Relaxed structures: PbO

Sheets with different numbers of (100) layers were taken from layered PbO, stacked as in the bulk. Each sheet stands free in vacuum, and its atoms and in-plane lattice relaxed.

PbO (Pbcm), relaxed in LDA (CP2K):
{"group": "Pbcm", "cell": {"a": 5.794, "b": 5.43, "c": 4.626}, "sites": [["O", "4d", 0.1355, 0.0934, 0.25], ["Pb", "4d", 0.2317, 0.0105, 0.75]]}

A sheet of PbO (Pbcm), 1 layer, relaxed in r2SCAN+rVV10 (our DFT code):
8
Lattice="4.6947 0 0 0 5.5573 0 0 0 15.7527" pbc="T T F"
Pb 3.521 0.074 6.516
Pb 1.174 2.704 6.516
O 1.174 0.521 7.105
O 3.521 2.258 7.105
O 1.174 3.299 8.648
O 3.521 5.036 8.648
Pb 3.521 2.853 9.237
Pb 1.174 5.483 9.237

A sheet of PbO (Pbcm), 1 layer, relaxed in rVV10 (our DFT code):
8
Lattice="4.8333 0 0 0 5.5852 0 0 0 15.7527" pbc="T T F"
Pb 3.625 0.061 6.499
Pb 1.208 2.731 6.499
O 1.208 0.485 7.05
O 3.625 2.308 7.05
O 1.208 3.277 8.702
O 3.625 5.101 8.702
Pb 3.625 2.854 9.254
Pb 1.208 5.524 9.254

A sheet of PbO (Pbcm), 1 layer, relaxed in LDA (CP2K):
8
Lattice="4.6257 0 0 0 5.4455 0 0 0 15.7527" pbc="T T F"
Pb 3.469 0.063 6.54
Pb 1.156 2.659 6.54
O 1.156 0.504 7.1
O 3.469 2.219 7.1
O 1.156 3.227 8.653
O 3.469 4.941 8.653
Pb 3.469 2.786 9.213
Pb 1.156 5.382 9.213

A sheet of PbO (Pbcm), 2 layers, relaxed in r2SCAN+rVV10 (our DFT code):
16
Lattice="4.7011 0 0 0 5.5303 0 0 0 21.6689" pbc="T T F"
Pb 3.526 0.067 6.499
Pb 1.175 2.698 6.499
O 1.175 0.515 7.08
O 3.526 2.251 7.08
O 1.175 3.282 8.64
O 3.526 5.014 8.64
Pb 3.526 2.831 9.223
Pb 1.175 5.464 9.223
Pb 3.526 0.066 12.446
Pb 1.175 2.699 12.446
O 1.175 0.517 13.029
O 3.526 2.248 13.029
O 1.175 3.28 14.589
O 3.526 5.016 14.589
Pb 3.526 2.832 15.17
Pb 1.175 5.463 15.17

A sheet of PbO (Pbcm), 2 layers, relaxed in rVV10 (our DFT code):
16
Lattice="4.8408 0 0 0 5.5733 0 0 0 21.6689" pbc="T T F"
Pb 3.631 0.057 6.484
Pb 1.21 2.729 6.484
O 1.21 0.482 7.025
O 3.631 2.304 7.025
O 1.21 3.27 8.694
O 3.631 5.09 8.694
Pb 3.631 2.843 9.239
Pb 1.21 5.517 9.239
Pb 3.631 0.056 12.43
Pb 1.21 2.73 12.43
O 1.21 0.483 12.975
O 3.631 2.303 12.975
O 1.21 3.269 14.643
O 3.631 5.091 14.643
Pb 3.631 2.844 15.185
Pb 1.21 5.516 15.185

A sheet of PbO (Pbcm), 2 layers, relaxed in LDA (CP2K):
16
Lattice="4.6263 0 0 0 5.4352 0 0 0 21.6689" pbc="T T F"
Pb 3.47 0.06 6.6
Pb 1.157 2.658 6.6
O 1.157 0.504 7.156
O 3.47 2.214 7.156
O 1.157 3.223 8.718
O 3.47 4.93 8.718
Pb 3.47 2.777 9.28
Pb 1.157 5.376 9.28
Pb 3.47 0.06 12.389
Pb 1.157 2.658 12.389
O 1.157 0.506 12.951
O 3.47 2.212 12.951
O 1.157 3.221 14.513
O 3.47 4.932 14.513
Pb 3.47 2.777 15.069
Pb 1.157 5.376 15.069
